Relaxed structures: SiGeO4

In SiGeO4, one Si atom in 4 was replaced by Al, V or Sb. All runs used one cell of 24 atoms, in which the atoms and the lattice relaxed.

SiGeO4 (Cmmm), relaxed in PBEsol (GPAW):
{"group": "Cmmm", "cell": {"a": 6.084, "b": 6.141, "c": 2.795}, "sites": [["Ge", "2c", 0, 0.5, 0.5], ["O", "4g", 0.2032, 0.5, 0], ["O", "4j", 0, 0.1861, 0.5], ["Si", "2a", 0, 0, 0]]}

Al substituting for Si in SiGeO4 (Cmmm), 1 in 4, relaxed in PBEsol (GPAW):
{"group": "Immm", "cell": {"a": 6.144, "b": 6.15, "c": 11.257}, "sites": [["Al", "2a", 0, 0, 0], ["Ge", "4j", 0, 0.5, 0.1267], ["Ge", "4j", 0, 0.5, 0.3765], ["O", "4e", 0.1983, 0.5, 0.5], ["O", "4f", 0.2017, 0.5, 0], ["O", "8l", 0, 0.1848, 0.3758], ["O", "8l", 0, 0.1919, 0.1326], ["O", "8m", 0.2038, 0.5, 0.2514], ["Si", "2c", 0, 0, 0.5], ["Si", "4i", 0, 0, 0.2501]]}

V substituting for Si in SiGeO4 (Cmmm), 1 in 4, spin-polarized, relaxed in PBEsol (GPAW):
{"group": "Immm", "cell": {"a": 6.153, "b": 6.161, "c": 11.322}, "sites": [["Ge", "4j", 0, 0.5, 0.1262], ["Ge", "4j", 0, 0.5, 0.3735], ["O", "4e", 0.1952, 0.5, 0.5], ["O", "4f", 0.2005, 0.5, 0], ["O", "8l", 0, 0.1854, 0.3769], ["O", "8l", 0, 0.1906, 0.1344], ["O", "8m", 0.2035, 0.5, 0.2505], ["Si", "2c", 0, 0, 0.5], ["Si", "4i", 0, 0, 0.2531], ["V", "2a", 0, 0, 0]]}

Sb substituting for Si in SiGeO4 (Cmmm), 1 in 4, relaxed in PBEsol (GPAW):
{"group": "Immm", "cell": {"a": 6.251, "b": 6.277, "c": 11.498}, "sites": [["Ge", "4j", 0, 0.5, 0.129], ["Ge", "4j", 0, 0.5, 0.3721], ["O", "4g", 0, 0.3157, 0], ["O", "4h", 0, 0.3035, 0.5], ["O", "8l", 0, 0.2967, 0.25], ["O", "8m", 0.1832, 0, 0.3784], ["O", "8m", 0.1953, 0, 0.1435], ["Sb", "2a", 0, 0, 0], ["Si", "2c", 0, 0, 0.5], ["Si", "4i", 0, 0, 0.2585]]}
